Relaxed structures: VN

In VN, every V atom was replaced by Ta or W. Each began in the structure of VN, and the atoms and the lattice relaxed within its symmetry.

TaN (P-6m2), held on the lattice of VN, relaxed in PBE (VASP):
{"group": "P-6m2", "cell": {"a": 2.742, "c": 2.648}, "sites": [["N", "1a", 0, 0, 0], ["Ta", "1d", "1/3", "2/3", 0.5]]}
